Relaxed structures: Sc2Ge3S3Te3

The amount of P in Sc2Ge3S3Te3 was varied, by putting it in place of one S atom (site 3 of 3) in cells of 33 and 22 atoms. In each cell the atoms and the lattice relaxed.

P substituting for S (site 3 of 3) in Sc2Ge3S3Te3 (R3m), 11.1% P, relaxed in r2SCAN+rVV10:
33
Lattice="5.8137 -3.3565 -0.0004 5.8136 3.3564 -0.0002 -1.9389 1.1194 21.0112" pbc="T T T"
Te 5.826 -1.111 2.685
Te 3.862 2.246 2.686
Te 7.751 2.223 2.685
Ge 3.877 -2.236 4.207
Ge 1.937 1.117 4.207
Ge 5.812 1.12 4.206
S 7.751 0 6.53
S -0.001 0 6.551
S 3.875 0 6.551
Ge 1.938 -1.119 7.722
Ge 5.814 -1.119 7.722
Ge 3.874 2.238 7.722
Te 3.876 -2.237 10.185
Te 1.937 1.118 10.185
Te 5.812 1.119 10.184
Sc 3.877 0.001 11.898
Sc 7.75 0.001 11.897
Sc 5.813 3.355 11.898
Te 1.942 -1.116 13.82
Te 5.814 -1.124 13.819
Te 3.871 2.24 13.82
Sc 3.875 -2.237 15.824
Sc 1.937 1.119 15.824
Sc 5.813 1.119 15.802
S 3.882 0.004 16.941
S 7.745 0.004 16.94
S 5.813 3.349 16.941
Ge 5.812 -1.084 19.73
Ge 3.905 2.221 19.728
Ge 7.72 2.221 19.73
S 3.875 -2.237 20.845
S 1.937 1.119 20.846
P 5.812 1.12 20.911

P substituting for S (site 3 of 3) in Sc2Ge3S3Te3 (R3m), 11.1% P, relaxed in rVV10:
33
Lattice="5.9232 -3.4197 -0.0001 5.923 3.4195 -0.0001 -1.9747 1.1401 21.0719" pbc="T T T"
Te 5.94 -1.131 2.61
Te 3.933 2.288 2.61
Te 7.898 2.26 2.61
Ge 3.951 -2.279 4.165
Ge 1.975 1.138 4.165
Ge 5.923 1.14 4.166
S 0 0 6.517
S 3.949 0 6.517
S 7.898 0 6.496
Ge 1.975 -1.141 7.709
Ge 5.924 -1.14 7.709
Ge 3.948 2.28 7.709
Te 3.95 -2.28 10.267
Te 1.975 1.139 10.267
Te 5.923 1.14 10.266
Sc 3.951 0.001 11.981
Sc 7.896 0.001 11.98
Sc 5.923 3.417 11.981
Te 1.981 -1.137 13.917
Te 5.924 -1.147 13.917
Te 3.943 2.283 13.917
Sc 3.949 -2.28 15.939
Sc 1.974 1.14 15.939
Sc 5.923 1.14 15.908
S 3.958 0.005 17.039
S 7.889 0.005 17.038
S 5.923 3.409 17.039
Ge 5.921 -1.102 19.757
Ge 3.978 2.262 19.756
Ge 7.863 2.263 19.757
S 3.947 -2.278 20.886
S 1.972 1.141 20.886
P 5.92 1.141 20.953

P substituting for S (site 3 of 3) in Sc2Ge3S3Te3 (R3m), 16.7% P, relaxed in r2SCAN+rVV10:
22
Lattice="-3.8752 0 0 1.9376 -3.3561 0 1.9376 -1.1187 41.9482" pbc="T T T"
Te -1.938 -1.119 2.792
Ge 0 -2.237 4.308
S 1.938 -3.356 6.596
Ge -1.938 -1.119 7.778
Te 0 -2.237 10.239
Sc 1.938 -3.356 11.955
Te -1.938 -1.119 13.872
Sc 0 -2.237 15.873
S 1.938 -3.356 16.994
Ge -1.938 -1.119 19.836
P 0 -2.237 20.799
Te 1.938 -3.356 23.6
Ge -1.938 -1.119 25.132
S 0 -2.237 27.43
Ge 1.938 -3.356 28.609
Te -1.938 -1.119 31.067
Sc 0 -2.237 32.782
Te 1.938 -3.356 34.704
Sc -1.938 -1.119 36.683
S 0 -2.237 37.83
Ge 1.938 -3.356 40.519
S -1.938 -1.119 41.689

P substituting for S (site 3 of 3) in Sc2Ge3S3Te3 (R3m), 16.7% P, relaxed in rVV10:
22
Lattice="-3.947 0 0 1.9735 -3.4182 0 1.9735 -1.1394 42.1547" pbc="T T T"
Te -1.973 -1.139 2.673
Ge 0 -2.279 4.221
S 1.973 -3.418 6.554
Ge -1.973 -1.139 7.755
Te 0 -2.279 10.318
Sc 1.973 -3.418 12.033
Te -1.973 -1.139 13.967
Sc 0 -2.279 15.989
S 1.973 -3.418 17.087
Ge -1.973 -1.139 19.907
P 0 -2.279 20.904
Te 1.973 -3.418 23.657
Ge -1.973 -1.139 25.229
S 0 -2.279 27.551
Ge 1.973 -3.418 28.751
Te -1.973 -1.139 31.304
Sc 0 -2.279 33.019
Te 1.973 -3.418 34.955
Sc -1.973 -1.139 36.95
S 0 -2.279 38.085
Ge 1.973 -3.418 40.708
S -1.973 -1.139 41.89
